W3Nb (Pmm2)

W3Nb was built from W3Mo (Pmm2; itself made from W by substitution) by replacing Mo by Nb.

Method
The DFT code relaxed the cell in r2SCAN, with the DFT code's soft PAW datasets, plane waves to 500 eV, Gaussian smearing of 0.1 eV. A copy was also relaxed with the hybrid HSE06.

Computing times, on virtual CPUs of a shared AMD EPYC server
Method | k-points | One run
r2SCAN | 8×8×8 | 2.3 min on 1 CPU
r2SCAN+rVV10+SOC | 8×8×8 | 2.9 min on 2 CPUs
HSE06 | 7×7×7 | 53 s on 8 CPUs
One run is the wall time to compute the 8-atom cell from scratch, at fixed geometry with those k-points, plus any analysis of its bands, orbitals and charges, which differs between methods.

The resistivity is only the part that phonons cause in a perfect, ordered crystal, by the Boltzmann equation with harmonic phonons and no thermal expansion. In tests, half of 74 compounds measured 1.1 to 2 times r2SCAN's value, or 1.2 to 2.1 times PBEsol's, in part from their defects. A quarter measured more, carbides often several times as much, and a few about a third less than was computed. Spin-orbit coupling is left out, and can matter with W: in tests with Ta, W, Re, Ir and Pt, leaving it out put the resistivity 4 to 36% low. The mean over directions is the inverse of the mean conductivity, and is near a polycrystal's value. HSE06 tends to make a metal's bands too wide and its moments too large, so a GGA is often nearer to measurement.

Structure
The crystal is orthorhombic (Pmm2). Its primitive cell in POSCAR format:
W3Nb
1.0
5.1043 0 0
0 5.1167 0
0 0 5.0983
Nb W
2 6
Direct
0 0.5 0.7497
0.5 0.5 0.4956
0.5 0.2485 0.9979
0.5 0.7515 0.9979
0.2493 0 0.5032
0.7507 0 0.5032
0 0.5 0.2469
0 0 0.0055

Stability
At 0 K, r2SCAN finds no imaginary vibration in a supercell of 64 atoms. In r2SCAN it is unstable against its elements.

Properties
Property | Method and value
Formation energy (eV/atom) | r2SCAN gives 0.136, HSE06 gives 0.151
Volume per atom (Å³) | r2SCAN gives 16.64, HSE06 gives 16.52
Resistivity from phonons at 300 K (mean over directions), in μΩ cm | r2SCAN gives 44.2

It has no band gap in r2SCAN, and the states at the Fermi level are mainly W d and Nb d. It has none in HSE06 either. The machine-learned potential SevenNet-0 disagrees on the formation energy, giving −0.134 eV/atom.